Crystal record: Ti3AlC2N2 (P3m1)

This crystal was built from Nb3AlC2N2 (P3m1; itself made from NbN by substitution) by replacing Nb by Ti.

Method
PBEsol: plane-wave DFT, gave the structure
r2SCAN: meta-GGA DFT, relaxed for itself

Computing times, on virtual CPUs of a shared AMD EPYC server
Method | k-points | One run
PBEsol | 13×13×3 | 22 s on 1 CPU
r2SCAN | 13×13×3 | 39 s on 1 CPU
HSE06 | 11×11×3 | 58 s on 4 CPUs
HISS+SOC | 11×11×3 | 3 min on 12 CPUs
One run is the wall time to compute the 8-atom cell from scratch, at fixed geometry with those k-points, plus any analysis of its bands, orbitals and charges, which differs between methods.

The cell's proportions changed by 44% as it relaxed. The formation energy's elemental references include diamond-cubic C. The resistivity is only the part that phonons cause in a perfect, ordered crystal, by the Boltzmann equation with harmonic phonons and no thermal expansion. In tests, half of 74 compounds measured 1.1 to 2 times r2SCAN's value, or 1.2 to 2.1 times PBEsol's, in part from their defects. A quarter measured more, carbides often several times as much, and a few about a third less than was computed. The mean over directions is the inverse of the mean conductivity, and is near a polycrystal's value.

Structure
The crystal is trigonal (P3m1). Its primitive cell in JSON:
{"lattice_angstrom": [[3.4944, 0.0, 0.0], [-1.7472, 3.0262, 0.0], [0.0, 0.0, 8.4249]], "species": ["C", "C", "N", "N", "Al", "Ti", "Ti", "Ti"], "fractional": [[0.6667, 0.3333, 0.2202], [0.0, 0.0, 0.4735], [0.6667, 0.3333, 0.7263], [0.0, 0.0, 0.965], [0.0, 0.0, 0.7193], [0.6667, 0.3333, 0.9721], [0.0, 0.0, 0.2207], [0.6667, 0.3333, 0.4729]]}

Properties
Method | Formation energy (eV/atom) | Volume per atom (Å³) | Resistivity from phonons at 300 K (mean over directions), in μΩ cm | Bulk modulus (GPa)
PBEsol | −1.016 | 11.14 | 26.0 | 214
r2SCAN | −1.152 | 11.30 | 28.9 | n/a

It has no band gap in PBEsol, and the states at the Fermi level are mainly Ti d. It has none in HSE06 or HISS+SOC either. The machine-learned potential MACE-MPA-0 has no result, as it relaxes the parent to another structure.

Stability
At 0 K, PBEsol finds no imaginary vibration in a supercell of 256 atoms.